Relaxed structures: TiO2

Superlattices of TiO2 and WO2 were built with (001) interfaces. Each has n planes of Ti and then n of W, and n was varied. Each stands free: its atoms and lattice relaxed, so the two kinds of layer share one in-plane lattice. The two pure crystals are given unstrained, in the same structure.

TiWO4 (Cmmm), 1 + 1 superlattice, relaxed in PBE (VASP):
{"group": "Cmmm", "cell": {"a": 6.685, "b": 6.925, "c": 2.875}, "sites": [["O", "4g", 0.2048, 0, 0], ["O", "4j", 0, 0.292, 0.5], ["Ti", "2d", 0, 0, 0.5], ["W", "2b", 0, 0.5, 0]]}

TiWO4 (P-421m), 2 + 2 superlattice, relaxed in PBE (VASP):
{"group": "P-42_1m", "cell": {"a": 4.801, "c": 5.807}, "sites": [["O", "4e", 0.2067, 0.7067, 0.6294], ["O", "4e", 0.209, 0.709, 0.114], ["Ti", "2c", 0, 0.5, 0.3831], ["W", "2c", 0, 0.5, 0.8698]]}
